Crystal record: Lu2CoMnO6 (P21/c)

The starting structure is Materials Project mp-1247738. With the Lu_3 pseudopotential, Lu's bonds to O and F come out up to about 1% shorter than in all-electron runs with the same functional, and volumes up to 4% smaller.

Method
VASP relaxed the atoms and the lattice in PBE+U, with PBE PAW potentials (O, Mn_pv, Co, Lu_3), a 520 eV cutoff, Gaussian smearing of 0.05 eV, U = 3.9 eV on Mn d, U = 3.32 eV on Co d and 5×4×3 k-points along the computed cell's own vectors. r2SCAN was run once at that geometry, with no U, from the same starting spins. The spins are collinear and spin–orbit coupling is left out, so no moment has an orbital part. An atom's moment is the part within a sphere round it, so the atoms' moments needn't add up to the cell's. In a test, such moments on V to Ni lay typically 0.2 to 0.4 μB from measured ordered moments. In a test, a search of spin orders like the one below ended with antiparallel spins for three in four known antiferromagnets, and with parallel ones for seven in eight ferromagnets.

Computing times, on virtual CPUs of a shared Intel Xeon server
Method | k-points | Work | Runs | Total CPU time
PBE+U (VASP) | 5×4×3 | 1 cell of 20 atoms, relaxed | 15 | 20 h
r2SCAN (VASP) | 5×4×3 | 1 cell of 20 atoms, fixed geometry | 1 | 98 min
A total includes any relaxation, mostly from another method's geometry, and further runs for band edges, spin states, other properties or references, whose cells and meshes can differ.

The PBE+U formation energy is against the pure elements, each relaxed by the same method but with no U on Mn or Co. It includes the fitted corrections of Wang et al. (2021) that the Materials Project uses: −0.687 eV for each O, −1.668 eV for each Mn and −1.638 eV for each Co. In a test on known compounds, such values lay typically 0.05 eV per atom from measured enthalpies, and over 0.18 in one case of ten. It doesn't show whether the crystal is stable against other compounds.

Structure
The crystal is monoclinic, P21/c (No. 14), with a = 5.185 Å, b = 5.556 Å, c = 9.075 Å, β = 124.2°. These and the sites are of the conventional cell, and the computed one has 20 atoms.

Element | Site | Position | Spin moment in PBE+U (μB) | Spin moment in r2SCAN (μB)
O | 4e | 0.6165, 0.0480, 0.2416 | 0.00 | 0.04
O | 4e | 0.8604, 0.1844, 0.0584 | 0.01 | 0.05
O | 4e | 0.2549, 0.2043, 0.4333 | 0.00 | 0.05
Mn | 2b | 1/2, 0, 0 | 3.23 | 3.00
Co | 2c | 0, 0, 1/2 | 2.63 | 2.59
Lu | 4e | 0.2238, 0.9237, 0.2479 | 0.02 | 0.01

Results
Property | Method and value
Net spin moment of the 20-atom cell | PBE+U gives 12.00 μB, r2SCAN gives 12.00 μB
Formation energy | PBE+U gives −2.908 eV/atom
Volume | PBE+U gives 10.81 Å³ per atom

In PBE+U the state given has parallel spins, and a gap at the computed k-points. Its spins started with sizes of 5 μB on Mn and 4 μB on Co. The crystal was first relaxed from a start with parallel spins, and two other patterns of signs were then tried at that geometry. The first state is the one given. The nearest other had antiparallel spins that cancel, and lay 27 meV per atom of Co or Mn above it. An order that wasn't tried may lie lower. The same was done from low starting moments on Co, which ended 56 meV per atom higher, with up to 0.9 μB on Co. The relaxation kept the symmetry of the atoms and their starting spins. Any distortions of under 0.02 Å were then averaged out.

Experiment
The measured ordered moment of Co is 2.56 μB at 4 K (Yáñez-Vilar et al., 2011; it includes the orbital moment). The measured ordered moment of Mn is 2.56 μB at 4 K (Yáñez-Vilar et al., 2011; it includes the orbital moment). The measured saturation moment per atom is 0.6 μB at 0 K (Yáñez-Vilar et al., 2011; one of 2 reports; it includes the orbital moment), while PBE+U gives 0.60 μB.